ErV4GeSi (Pnnm)

The starting structure is that of NdRe4Si2 (Pnnm), with Nd replaced by Er, Re replaced by V, and the Si on one of its sites replaced by Ge.

VASP relaxed the atoms and the lattice in PBE, with PBE PAW potentials (Si, V_pv, Ge_d, Er_3), a 520 eV cutoff, Gaussian smearing of 0.1 eV and 4×2×6 k-points along the computed cell's own vectors. The spins are collinear and spin–orbit coupling is left out, so no moment has an orbital part. An atom's moment is the part within a sphere round it, so the atoms' moments needn't add up to the cell's.

Computing times, on virtual CPUs of a shared server
Method | k-points | Work | Runs | Total CPU time
PBE (VASP) | 4×2×6 | 1 cell of 28 atoms, relaxed | 4 | 13 h
A total includes any relaxation, mostly from another method's geometry, and further runs for band edges, spin states, other properties or references, whose cells and meshes can differ.

The 4f electrons of Er are frozen in the core, as in Er³⁺, so no computed moment includes theirs. By Hund's rules the free ion has 9 μB, from spin and orbit together, and a crystal's field can lower that. The PBE formation energy is against the pure elements, each relaxed by the same method, and has no fitted corrections. In a test on known compounds, such values lay typically 0.05 eV per atom from measured enthalpies, and over 0.18 in one case of ten. It doesn't show whether the crystal is stable against other compounds.

The crystal is orthorhombic (Pnnm). Its 28-atom cell in fractional coordinates:
a, b, c = 7.027, 15.353, 4.268 Å; α, β, γ = 90°, 90°, 90°
Si 0.2938 0.272 0
Si 0.7062 0.728 0
Si 0.7938 0.228 0.5
Si 0.2062 0.772 0.5
V 0.1388 0.0355 0
V 0.8612 0.9645 0
V 0.6388 0.4645 0.5
V 0.3612 0.5355 0.5
V 0.6856 0.3113 0
V 0.3144 0.6887 0
V 0.1856 0.1887 0.5
V 0.8144 0.8113 0.5
V 0.4391 0.4189 0
V 0.5609 0.5811 0
V 0.9391 0.0811 0.5
V 0.0609 0.9189 0.5
V 0.9825 0.1856 0
V 0.0175 0.8144 0
V 0.4825 0.3144 0.5
V 0.5175 0.6856 0.5
Ge 0.8257 0.4682 0
Ge 0.1743 0.5318 0
Ge 0.3257 0.0318 0.5
Ge 0.6743 0.9682 0.5
Er 0.556 0.1214 0
Er 0.444 0.8786 0
Er 0.056 0.3786 0.5
Er 0.944 0.6214 0.5

Spin moments in μB, without the 4f electrons of Er, in the same order of atoms:
PBE: 0.00 0.00 0.00 0.00 0.00 0.00 0.00 0.00 0.00 0.00 0.00 0.00 0.00 0.00 0.00 0.00 0.00 0.00 0.00 0.00 0.00 0.00 0.00 0.00 0.00 0.00 0.00 0.00

Net spin moment of the 28-atom cell, without the 4f electrons of Er: PBE gives 0.00 μB
Formation energy: PBE gives −0.282 eV/atom
Volume: PBE gives 16.44 Å³ per atom

In PBE the state given has no atom with a moment of 0.1 μB or more, and no gap or one of under 0.1 eV. Its spins started with sizes of 2.5 μB on V. The crystal was relaxed from a start with parallel spins. No antiparallel start was tried, and one might keep its moments. The relaxation kept the symmetry of the atoms and their starting spins. Any distortions of under 0.02 Å were then averaged out.